Relaxed structures: In2SeS

In In2SeS, every In atom was replaced by Al or Ga. Each began in the structure of In2SeS, and the atoms and the lattice relaxed within its symmetry.

Al2SeS (P-3m1), relaxed in PBE+D3(BJ):
{"group": "P-3m1", "cell": {"a": 3.638, "c": 16.026}, "sites": [["Al", "2d", "1/3", "2/3", 0.1622], ["Al", "2d", "1/3", "2/3", 0.3224], ["S", "2d", "1/3", "2/3", 0.9018], ["Se", "2d", "1/3", "2/3", 0.6017]]}

Ga2SeS (P-3m1), relaxed in PBE+D3(BJ):
{"group": "P-3m1", "cell": {"a": 3.682, "c": 15.689}, "sites": [["Ga", "2d", "1/3", "2/3", 0.1648], ["Ga", "2d", "1/3", "2/3", 0.3207], ["S", "2d", "1/3", "2/3", 0.9017], ["Se", "2d", "1/3", "2/3", 0.6017]]}
